Relaxed structures: Fe2SeTe

Films of Fe2SeTe with (100) faces were cut to different thicknesses. Each has the bulk's composition, and bare surfaces. Indices refer to the conventional cell of the ordered crystal (Pmmn). On the hexagonal axes of the simpler crystal in which Se and Te aren't told apart, (100) is of the type {11-20}. The in-plane lattice was held at the bulk's, and all atoms relaxed.

The (100) surface of Fe2SeTe (Pmmn), 3.9 Å film, spin-polarized, relaxed in PBEsol (GPAW):
8
Lattice="4.9411 0 0 0 6.684 0 0 0 14.9395" pbc="T T F"
Se 0 0 6.024
Te 2.471 3.343 6.385
Fe 1.236 1.331 7.469
Fe 3.705 1.331 7.469
Fe 1.235 5.353 7.47
Fe 3.706 5.353 7.47
Te 0 3.341 8.554
Se 2.471 0 8.916

The (100) surface of Fe2SeTe (Pmmn), 5.8 Å film, spin-polarized, relaxed in PBEsol (GPAW):
12
Lattice="4.9411 0 0 0 6.684 0 0 0 16.8791" pbc="T T F"
Te 2.471 2.929 6.382
Se 0 0.419 6.515
Fe 1.247 5.126 6.883
Fe 3.694 5.126 6.883
Fe 1.243 1.557 8.44
Fe 3.698 1.557 8.44
Te 0 3.696 8.44
Se 2.471 6.276 8.44
Fe 1.247 5.126 9.996
Fe 3.694 5.126 9.996
Se 0 0.419 10.364
Te 2.471 2.929 10.497

The (100) surface of Fe2SeTe (Pmmn), 7.8 Å film, spin-polarized, relaxed in PBEsol (GPAW):
16
Lattice="4.9411 0 0 0 6.684 0 0 0 18.8186" pbc="T T F"
Se 0 6.592 5.367
Te 2.471 3.25 5.756
Fe 1.23 1.237 6.825
Fe 3.711 1.237 6.825
Fe 1.227 5.258 6.823
Fe 3.714 5.258 6.823
Te 0 3.248 7.942
Se 2.471 6.584 8.263
Se 0 0.1 10.555
Te 2.471 3.436 10.877
Fe 1.244 1.426 11.996
Fe 3.697 1.426 11.996
Fe 1.241 5.447 11.994
Fe 3.701 5.447 11.994
Te 0 3.434 13.062
Se 2.471 0.092 13.451
